Ga2Al10AsP7Sb4 (Cm)

Ga2Al10AsP7Sb4 was built from GaAl5As4Sb2 (P3m1; itself made from AlAs by substitution) by replacing 87.5% of the As by P in an ordered pattern.

Structure relaxed by PBEsol in the program VASP. Also run on that structure: the hybrid HSE06 (VASP).

Computing times, on virtual CPUs of a shared Intel Xeon server
Method | k-points | One run
PBEsol (VASP) | 5×5×5 | 4 min on 6 CPUs
HSE06 (VASP) | 3×3×3 | 30 min on 16 CPUs
One run is the wall time to compute the 24-atom cell from scratch, at fixed geometry with those k-points, plus any analysis of its bands, orbitals and charges, which differs between methods.

Spin-orbit coupling is left out of the properties listed below, though the crystal holds Sb. The formation energy's elemental references include orthorhombic P.

data_Ga2Al10AsP7Sb4
_symmetry_space_group_name_H-M 'Cm'
_symmetry_Int_Tables_number 8
_cell_length_a 40.511
_cell_length_b 4.039
_cell_length_c 6.952
_cell_angle_alpha 90
_cell_angle_beta 99.86
_cell_angle_gamma 90
loop_
_atom_site_label
_atom_site_fract_x
_atom_site_fract_y
_atom_site_fract_z
Al1 0.5111 0 0.8459
Al2 0.0113 0 0.3446
Al3 0.6666 0 0.9994
Al4 0.1649 0 0.4982
Al5 0.2456 0 0.2392
Al6 0.746 0 0.7532
Al7 0.8235 0 0.1567
Al8 0.3228 0 0.6554
Al9 0.4176 0 0.4173
Al10 0.9171 0 0.9156
Ga1 0.0887 0 0.0884
Ga2 0.5883 0 0.5898
P1 0.5704 0 0.9055
P2 0.0706 0 0.4046
P3 0.1484 0 0.1463
P4 0.6479 0 0.6483
P5 0.7267 0 0.0613
As1 0.2266 0 0.5607
P6 0.3055 0 0.303
P7 0.8057 0 0.8061
Sb1 0.8901 0 0.2245
Sb2 0.3896 0 0.7229
Sb3 0.4837 0 0.483
Sb4 0.9833 0 0.9824

Property | Method and value
Band gap (eV) | PBEsol gives 0.00, HSE06 gives 0.15
Formation energy (eV/atom) | PBEsol gives −0.300
Volume per atom (Å³) | PBEsol gives 23.34

It has no band gap in PBEsol. The machine-learned potential PET-MAD-S 1.6 disagrees on the formation energy, giving −0.454 eV/atom.

At 0 K, the machine-learned potential PET-MAD-S 1.6 finds no imaginary vibration in a supercell of 48 atoms.